Relaxed structures: La4H11F

In La4H11F, every La atom was replaced by Sc or Y. Each began in the structure of La4H11F, and the atoms and the lattice relaxed within its symmetry.

La4H11F (Cm), relaxed in r2SCAN:
{"group": "Cm", "cell": {"a": 16.001, "b": 3.982, "c": 6.907, "beta": 115.53}, "sites": [["F", "2a", 0.4595, 0.5, 0.296], ["H", "2a", 0.0496, 0, 0.7276], ["H", "2a", 0.0511, 0.5, 0.2082], ["H", "2a", 0.1158, 0.5, 0.6152], ["H", "2a", 0.1282, 0, 0.1292], ["H", "2a", 0.206, 0, 0.8681], ["H", "2a", 0.2068, 0.5, 0.3782], ["H", "2a", 0.2932, 0.5, 0.1209], ["H", "2a", 0.3005, 0, 0.6373], ["H", "2a", 0.3588, 0, 0.3592], ["H", "2a", 0.3674, 0.5, 0.8666], ["H", "2a", 0.454, 0, 0.785], ["La", "2a", 0.1274, 0.5, 0.9607], ["La", "2a", 0.1284, 0, 0.4611], ["La", "2a", 0.3763, 0.5, 0.5427], ["La", "2a", 0.3767, 0, 0.0442]]}

La4H11F (Cm), relaxed in r2SCAN+D3(BJ):
{"group": "Cm", "cell": {"a": 15.916, "b": 3.965, "c": 6.877, "beta": 115.56}, "sites": [["F", "2a", 0.4598, 0.5, 0.2962], ["H", "2a", 0.0501, 0, 0.7282], ["H", "2a", 0.0517, 0.5, 0.2088], ["H", "2a", 0.1141, 0.5, 0.6135], ["H", "2a", 0.1275, 0, 0.1284], ["H", "2a", 0.2064, 0, 0.8684], ["H", "2a", 0.2072, 0.5, 0.3787], ["H", "2a", 0.2937, 0.5, 0.1213], ["H", "2a", 0.3012, 0, 0.6378], ["H", "2a", 0.3574, 0, 0.3577], ["H", "2a", 0.366, 0.5, 0.8652], ["H", "2a", 0.4544, 0, 0.7855], ["La", "2a", 0.1277, 0.5, 0.961], ["La", "2a", 0.129, 0, 0.4617], ["La", "2a", 0.3767, 0.5, 0.543], ["La", "2a", 0.377, 0, 0.0446]]}

Sc4H11F (Cm), relaxed in PBEsol:
{"group": "Cm", "cell": {"a": 13.763, "b": 3.311, "c": 5.821, "beta": 114.89}, "sites": [["F", "2a", 0.4626, 0.5, 0.6229], ["H", "2a", 0.0472, 0, 0.3461], ["H", "2a", 0.058, 0.5, 0.9117], ["H", "2a", 0.1161, 0.5, 0.6198], ["H", "2a", 0.1441, 0, 0.147], ["H", "2a", 0.2043, 0, 0.5461], ["H", "2a", 0.2109, 0.5, 0.0398], ["H", "2a", 0.2889, 0.5, 0.4689], ["H", "2a", 0.3, 0, 0.9615], ["H", "2a", 0.3494, 0, 0.3461], ["H", "2a", 0.3617, 0.5, 0.8621], ["H", "2a", 0.452, 0, 0.1172], ["Sc", "2a", 0.1268, 0.5, 0.2972], ["Sc", "2a", 0.1332, 0, 0.8103], ["Sc", "2a", 0.3697, 0, 0.7009], ["Sc", "2a", 0.375, 0.5, 0.2024]]}

Sc4H11F (Cm), relaxed in r2SCAN+D3(BJ):
{"group": "Cm", "cell": {"a": 13.8, "b": 3.308, "c": 5.875, "beta": 115.1}, "sites": [["F", "2a", 0.0372, 0, 0.3837], ["H", "2a", 0.0481, 0.5, 0.8784], ["H", "2a", 0.1298, 0, 0.132], ["H", "2a", 0.1492, 0.5, 0.6543], ["H", "2a", 0.2017, 0.5, 0.0445], ["H", "2a", 0.2128, 0, 0.5237], ["H", "2a", 0.288, 0, 0.9625], ["H", "2a", 0.2965, 0.5, 0.4511], ["H", "2a", 0.3541, 0.5, 0.8492], ["H", "2a", 0.3857, 0, 0.379], ["H", "2a", 0.4448, 0, 0.0861], ["H", "2a", 0.4557, 0.5, 0.6656], ["Sc", "2a", 0.124, 0, 0.8026], ["Sc", "2a", 0.1307, 0.5, 0.3033], ["Sc", "2a", 0.367, 0.5, 0.1838], ["Sc", "2a", 0.3747, 0, 0.7002]]}

Y4H11F (Cm), relaxed in PBEsol:
{"group": "Cm", "cell": {"a": 14.705, "b": 3.629, "c": 6.31, "beta": 115.36}, "sites": [["F", "2a", 0.4605, 0.5, 0.2973], ["H", "2a", 0.0491, 0, 0.7327], ["H", "2a", 0.0528, 0.5, 0.2068], ["H", "2a", 0.1181, 0.5, 0.6172], ["H", "2a", 0.1358, 0, 0.1358], ["H", "2a", 0.2044, 0, 0.8663], ["H", "2a", 0.2073, 0.5, 0.3784], ["H", "2a", 0.2911, 0.5, 0.1169], ["H", "2a", 0.3004, 0, 0.6375], ["H", "2a", 0.3563, 0, 0.3577], ["H", "2a", 0.3655, 0.5, 0.8641], ["H", "2a", 0.4524, 0, 0.7843], ["Y", "2a", 0.1266, 0.5, 0.9594], ["Y", "2a", 0.1307, 0, 0.4615], ["Y", "2a", 0.3738, 0, 0.0407], ["Y", "2a", 0.3753, 0.5, 0.5434]]}

Y4H11F (Cm), relaxed in r2SCAN+D3(BJ):
{"group": "Cm", "cell": {"a": 14.793, "b": 3.648, "c": 6.351, "beta": 115.37}, "sites": [["F", "2a", 0.4605, 0.5, 0.2989], ["H", "2a", 0.0471, 0, 0.7332], ["H", "2a", 0.0505, 0.5, 0.2023], ["H", "2a", 0.1166, 0.5, 0.6148], ["H", "2a", 0.1366, 0, 0.1364], ["H", "2a", 0.2047, 0, 0.864], ["H", "2a", 0.208, 0.5, 0.3817], ["H", "2a", 0.2899, 0.5, 0.1143], ["H", "2a", 0.2986, 0, 0.6369], ["H", "2a", 0.3596, 0, 0.3613], ["H", "2a", 0.3703, 0.5, 0.8696], ["H", "2a", 0.4527, 0, 0.7836], ["Y", "2a", 0.1259, 0.5, 0.9577], ["Y", "2a", 0.1302, 0, 0.4598], ["Y", "2a", 0.3735, 0, 0.0406], ["Y", "2a", 0.3752, 0.5, 0.5447]]}

Y4H11F (Cm), held on the lattice of La4H11F, relaxed in r2SCAN:
{"group": "Cm", "cell": {"a": 16.0, "b": 3.982, "c": 6.907, "beta": 115.53}, "sites": [["F", "2a", 0.467, 0.5, 0.3344], ["H", "2a", 0.0439, 0, 0.7608], ["H", "2a", 0.0478, 0.5, 0.1922], ["H", "2a", 0.1224, 0.5, 0.6158], ["H", "2a", 0.1322, 0, 0.135], ["H", "2a", 0.2038, 0, 0.887], ["H", "2a", 0.2106, 0.5, 0.3675], ["H", "2a", 0.2895, 0, 0.6484], ["H", "2a", 0.2901, 0.5, 0.0787], ["H", "2a", 0.3596, 0, 0.3565], ["H", "2a", 0.3838, 0.5, 0.8817], ["H", "2a", 0.4495, 0, 0.759], ["Y", "2a", 0.1257, 0, 0.44], ["Y", "2a", 0.1265, 0.5, 0.9606], ["Y", "2a", 0.3626, 0, 0.0258], ["Y", "2a", 0.3849, 0.5, 0.5567]]}

Y4H11F (Cm), held on the lattice of La4H11F, relaxed in PBEsol:
{"group": "Cm", "cell": {"a": 15.712, "b": 3.921, "c": 6.801, "beta": 115.6}, "sites": [["F", "2a", 0.4627, 0.5, 0.3033], ["H", "2a", 0.0458, 0, 0.7403], ["H", "2a", 0.0511, 0.5, 0.2004], ["H", "2a", 0.1212, 0.5, 0.6175], ["H", "2a", 0.1327, 0, 0.1333], ["H", "2a", 0.2039, 0, 0.8686], ["H", "2a", 0.2081, 0.5, 0.3753], ["H", "2a", 0.2901, 0.5, 0.1048], ["H", "2a", 0.2965, 0, 0.6379], ["H", "2a", 0.3652, 0, 0.3681], ["H", "2a", 0.3731, 0.5, 0.872], ["H", "2a", 0.4495, 0, 0.7836], ["Y", "2a", 0.1261, 0, 0.4513], ["Y", "2a", 0.1264, 0.5, 0.9593], ["Y", "2a", 0.3714, 0, 0.0357], ["Y", "2a", 0.3763, 0.5, 0.5487]]}

Y4H11F (Cm), held on the lattice of La4H11F, relaxed in r2SCAN+D3(BJ):
{"group": "Cm", "cell": {"a": 15.918, "b": 3.965, "c": 6.878, "beta": 115.56}, "sites": [["F", "2a", 0.4648, 0.5, 0.3221], ["H", "2a", 0.044, 0, 0.7516], ["H", "2a", 0.0476, 0.5, 0.1939], ["H", "2a", 0.1208, 0.5, 0.615], ["H", "2a", 0.1325, 0, 0.1346], ["H", "2a", 0.2038, 0, 0.876], ["H", "2a", 0.2102, 0.5, 0.373], ["H", "2a", 0.2896, 0.5, 0.0877], ["H", "2a", 0.293, 0, 0.6446], ["H", "2a", 0.3622, 0, 0.3623], ["H", "2a", 0.3809, 0.5, 0.8803], ["H", "2a", 0.4506, 0, 0.7697], ["Y", "2a", 0.1258, 0.5, 0.9581], ["Y", "2a", 0.1259, 0, 0.4448], ["Y", "2a", 0.3667, 0, 0.0313], ["Y", "2a", 0.3816, 0.5, 0.5549]]}
